Relaxed structures: AlBNP

In AlBNP, every Al atom was replaced by Ga or In. Each began in the structure of AlBNP, and the atoms and the lattice relaxed within its symmetry.

AlBNP (Pmc21), relaxed in LAK (VASP):
{"group": "Pmc2_1", "cell": {"a": 3.236, "b": 5.729, "c": 5.038}, "sites": [["Al", "2b", 0.5, 0.2201, 0.9456], ["B", "2a", 0, 0.3794, 0.5324], ["N", "2a", 0, 0.3833, 0.8634], ["P", "2b", 0.5, 0.1973, 0.4086]]}

AlBNP (Pmc21), relaxed in vdW-DF2 (SIESTA):
{"group": "Pmc2_1", "cell": {"a": 3.281, "b": 5.814, "c": 5.216}, "sites": [["Al", "2b", 0.5, 0.2202, 0.9559], ["B", "2a", 0, 0.378, 0.5273], ["N", "2a", 0, 0.3809, 0.8606], ["P", "2b", 0.5, 0.1971, 0.4062]]}

GaBNP (Pmc21), relaxed in LAK (VASP):
{"group": "Pmc2_1", "cell": {"a": 3.257, "b": 5.737, "c": 5.181}, "sites": [["B", "2a", 0, 0.3791, 0.5252], ["Ga", "2b", 0.5, 0.2127, 0.9643], ["N", "2a", 0, 0.3879, 0.8518], ["P", "2b", 0.5, 0.2006, 0.4086]]}

GaBNP (Pmc21), relaxed in vdW-DF2 (SIESTA):
{"group": "Pmc2_1", "cell": {"a": 3.322, "b": 5.859, "c": 5.311}, "sites": [["B", "2a", 0, 0.3804, 0.5222], ["Ga", "2b", 0.5, 0.2102, 0.9694], ["N", "2a", 0, 0.3885, 0.8498], ["P", "2b", 0.5, 0.2026, 0.4086]]}
